Relaxed structures: Sb2SSeI2

Biaxial strain was applied to a sheet of Sb2SSeI2 in its plane. Positive strain is tensile. Only the atoms relaxed in the strained cells.

A sheet of Sb2SSeI2, relaxed in PBE+D3(BJ) (ABINIT):
12
Lattice="8.772 0 0 0 4.0976 0 0 0 24.7975" pbc="T T F"
I 0.519 0 6.763
Sb 1.132 2.049 8.966
Se 7.306 2.049 9.421
S 1.186 0 10.732
Sb 7.546 0 11.333
I 4.24 2.049 11.27
Sb 3.16 0 13.464
I 8.626 2.049 13.528
S 5.572 0 14.066
Se 2.92 2.049 15.377
Sb 5.518 2.049 15.831
I 4.905 0 18.035

A sheet of Sb2SSeI2, -3% biaxial strain in its plane, relaxed in PBE+D3(BJ) (ABINIT):
12
Lattice="8.5109 0 0 0 3.9749 0 0 0 24.7975" pbc="T T F"
I 0.488 0 6.635
Sb 1.146 1.987 8.869
Se 7.049 1.987 9.305
S 1.181 0 10.675
Sb 7.265 0 11.252
I 4.149 1.987 11.312
Sb 3.009 0 13.545
I 8.404 1.987 13.486
S 5.437 0 14.122
Se 2.793 1.987 15.493
Sb 5.401 1.987 15.928
I 4.743 0 18.162

A sheet of Sb2SSeI2, -1.5% biaxial strain in its plane, relaxed in PBE+D3(BJ) (ABINIT):
12
Lattice="8.6425 0 0 0 4.0364 0 0 0 24.7975" pbc="T T F"
I 0.501 0 6.691
Sb 1.139 2.018 8.909
Se 7.178 2.018 9.356
S 1.184 0 10.696
Sb 7.407 0 11.286
I 4.198 2.018 11.298
Sb 3.085 0 13.512
I 8.519 2.018 13.5
S 5.505 0 14.102
Se 2.857 2.018 15.441
Sb 5.46 2.018 15.889
I 4.822 0 18.106

A sheet of Sb2SSeI2, +1.5% biaxial strain in its plane, relaxed in PBE+D3(BJ) (ABINIT):
12
Lattice="8.9058 0 0 0 4.1593 0 0 0 24.7975" pbc="T T F"
I 0.542 0 6.843
Sb 1.131 2.08 9.031
Se 7.44 2.08 9.481
S 1.191 0 10.779
I 4.274 2.08 11.24
Sb 7.686 0 11.374
Sb 3.233 0 13.424
I 8.727 2.08 13.558
S 5.644 0 14.018
Se 2.987 2.08 15.317
Sb 5.584 2.08 15.766
I 4.995 0 17.955

A sheet of Sb2SSeI2, +3% biaxial strain in its plane, relaxed in PBE+D3(BJ) (ABINIT):
12
Lattice="9.0374 0 0 0 4.2208 0 0 0 24.7975" pbc="T T F"
I 0.543 0 6.913
Sb 1.121 2.11 9.083
Se 7.569 2.11 9.55
S 1.203 0 10.81
I 4.319 2.11 11.207
Sb 7.838 0 11.423
Sb 3.32 0 13.374
I 8.837 2.11 13.59
S 5.722 0 13.987
Se 3.05 2.11 15.248
Sb 5.64 2.11 15.714
I 5.062 0 17.885
